Computed properties of CuBiSeTe (R3m)

The starting structure is that of HgTe (F-43m), with Hg replaced by equal parts of Cu and Bi and half of the Te replaced by Se in one ordered arrangement.

The geometry is from PBEsol (GPAW, 550 eV cutoff) under symmetry constraints.

Computing times, on virtual CPUs of a shared server
Method | k-points | One run
PBEsol (GPAW) | 7×7×7 | 2.5 min on 2 CPUs
SCAN (VASP) | 7×7×7 | not given
One run is the wall time to compute the 4-atom cell from scratch, at fixed geometry with those k-points, plus any analysis of its bands, orbitals and charges, which differs between methods.

A machine-learned potential finds that this structure, once disturbed, distorts and gains at least 118 meV per atom. Spin-orbit coupling is left out of the properties listed below, though the crystal holds Bi and Te.

The crystal is trigonal (R3m). Its primitive cell in extended XYZ format, in Å:
4
Lattice="-4.6115 0 0 2.3057 -3.9936 0 2.3057 1.3312 6.5161" pbc="T T T"
Cu 0 0 0.119
Se 0 -2.662 4.189
Te -2.306 -1.331 0.484
Bi 2.306 -1.331 3.354

Cu has 1 Se at 2.45 and 3 Te at 2.69 Å; Bi has 3 Se at 2.79 and 1 Te at 2.87 Å.

Property | PBEsol
Band gap (eV) | 0.24
Formation energy (eV/atom) | −0.005
Volume per atom (Å³) | 30.00

The machine-learned potential MACE-MPA-0 has no result, as it relaxes the crystal to another structure.